Tetragonal Tl3Mn2F7 from first principles

The starting structure is that of K3Mn2F7 (I4/mmm), with K replaced by Tl.

Method
VASP relaxed the atoms and the lattice in PBE+U, with PBE PAW potentials (F, Mn_pv, Tl_d), a 520 eV cutoff, Gaussian smearing of 0.05 eV, U = 3.9 eV on Mn d and 4×4×4 k-points along the computed cell's own vectors. r2SCAN was run once at that geometry, with no U, from the same starting spins. The spins are collinear and spin–orbit coupling is left out, so no moment has an orbital part. An atom's moment is the part within a sphere round it, so the atoms' moments needn't add up to the cell's. In a test, such moments on V to Ni lay typically 0.2 to 0.4 μB from measured ordered moments. In a test, a search of spin orders like the one below ended with antiparallel spins for three in four known antiferromagnets, and with parallel ones for seven in eight ferromagnets.

Computing times, on virtual CPUs of a shared Intel Xeon server
Method | k-points | Work | Runs | Total CPU time
PBE+U (VASP) | 4×4×4 | 1 cell of 24 atoms, relaxed | 8 | 6 h
r2SCAN (VASP) | 4×4×4 | 1 cell of 24 atoms, fixed geometry | 1 | 2.7 h
A total includes any relaxation, mostly from another method's geometry, and further runs for band edges, spin states, other properties or references, whose cells and meshes can differ.

The PBE+U formation energy is against the pure elements, each relaxed by the same method but with no U on Mn. It includes the fitted corrections of Wang et al. (2021) that the Materials Project uses: −0.462 eV for each F and −1.668 eV for each Mn. In a test on known compounds, such values lay typically 0.05 eV per atom from measured enthalpies, and over 0.18 in one case of ten. It doesn't show whether the crystal is stable against other compounds.

Structure
The crystal is tetragonal (I4/mmm). Its 24-atom cell in POSCAR format:
Tl3Mn2F7
1.0
4.3021 4.3021 0
-4.3021 4.3021 0
2.151 -2.151 11.3383
F Mn Tl
14 4 6
Direct
0 0 0
0.25 0.6549 0.8098
0.75 0.6549 0.8098
0.75 0.3451 0.1902
0.25 0.3451 0.1902
0.5 0.6895 0.3791
0.5 0.3105 0.6209
0.5 0.5 0
0.75 0.1549 0.8098
0.25 0.1549 0.8098
0.25 0.8451 0.1902
0.75 0.8451 0.1902
0 0.1895 0.3791
0 0.8105 0.6209
0.5 0.5956 0.1912
0.5 0.4044 0.8088
0 0.0956 0.1912
0 0.9044 0.8088
0.5 0.8126 0.6251
0.5 0.1874 0.3749
0.5 0 0
0 0.3126 0.6251
0 0.6874 0.3749
0 0.5 0

Spin moments in μB, in the same order of atoms:
PBE+U: 0.00 0.00 0.00 0.00 0.00 0.02 −0.02 0.00 0.00 0.00 0.00 0.00 −0.02 0.02 4.66 −4.66 −4.66 4.66 0.00 0.00 0.00 0.00 0.00 0.00
r2SCAN: 0.00 0.00 0.00 0.00 0.00 0.03 −0.03 0.00 0.00 0.00 0.00 0.00 −0.03 0.03 4.59 −4.59 −4.59 4.59 0.00 0.00 0.00 0.00 0.00 0.00

Results
Property | Method and value
Net spin moment of the 24-atom cell | PBE+U gives 0.00 μB, r2SCAN gives 0.00 μB
Formation energy | PBE+U gives −2.501 eV/atom
Volume | PBE+U gives 17.49 Å³ per atom

In PBE+U the state given has antiparallel spins that cancel, and a gap at the computed k-points. Its spins started with sizes of 5 μB on Mn. The cell was doubled to hold this order. The crystal was first relaxed from a start with parallel spins, and two other patterns of signs were then tried at that geometry. The lower lay 14 meV per atom of Mn below the first state, so it was relaxed in its turn and is the one given. The first had parallel spins, with a net moment of 20.00 μB for this cell. An order that wasn't tried may lie lower. The relaxation kept the symmetry of the atoms and their starting spins. Any distortions of under 0.02 Å were then averaged out.